Magnetic moments of TbNi9Si4 (I4/mcm)

The starting structure is that of CeNi9Si4 (I4/mcm), with Ce replaced by Tb.

Method
VASP relaxed the atoms and the lattice in PBE, with PBE PAW potentials (Si, Ni_pv, Tb_3), a 520 eV cutoff, Gaussian smearing of 0.1 eV and 5×5×5 k-points along the computed cell's own vectors. The spins are collinear and spin–orbit coupling is left out, so no moment has an orbital part. An atom's moment is the part within a sphere round it, so the atoms' moments needn't add up to the cell's.

Computing times, on virtual CPUs of a shared server
Method | k-points | Work | Runs | Total CPU time
PBE (VASP) | 5×5×5 | 1 cell of 28 atoms, relaxed | 2 | 3.2 h
A total includes any relaxation, mostly from another method's geometry, and further runs for band edges, spin states, other properties or references, whose cells and meshes can differ.

The 4f electrons of Tb are frozen in the core, as in Tb³⁺, so no computed moment includes theirs. By Hund's rules the free ion has 9 μB, from spin and orbit together, and a crystal's field can lower that. The PBE formation energy is against the pure elements, each relaxed by the same method, and has no fitted corrections. In a test on known compounds, such values lay typically 0.05 eV per atom from measured enthalpies, and over 0.18 in one case of ten. It doesn't show whether the crystal is stable against other compounds.

Results
Net spin moment of the 28-atom cell, without the 4f electrons of Tb: PBE gives 0.00 μB
Formation energy: PBE gives −0.586 eV/atom
Volume: PBE gives 12.30 Å³ per atom

In PBE the state given has no atom with a moment of 0.1 μB or more, and no gap or one of under 0.1 eV. Its spins started with sizes of 1.5 μB on Ni. The crystal was relaxed from a start with parallel spins. No antiparallel start was tried, and one might keep its moments. The relaxation kept the symmetry of the atoms and their starting spins. Any distortions of under 0.02 Å were then averaged out.

Structure
The crystal is tetragonal, I4/mcm (No. 140), with a = 7.777 Å, c = 11.386 Å. These and the sites are of the conventional cell, and the computed one has 28 atoms.

Element | Site | Position | Spin moment in PBE, without the 4f electrons of Tb (μB)
Si | 16l | 0.3302, 0.1698, 0.1185 | 0.00
Ni | 16k | 0.0695, 0.2022, 0 | 0.00
Ni | 16l | 0.1324, 0.3676, 0.1851 | 0.00
Ni | 4d | 0, 1/2, 0 | 0.00
Tb | 4a | 0, 0, 1/4 | 0.00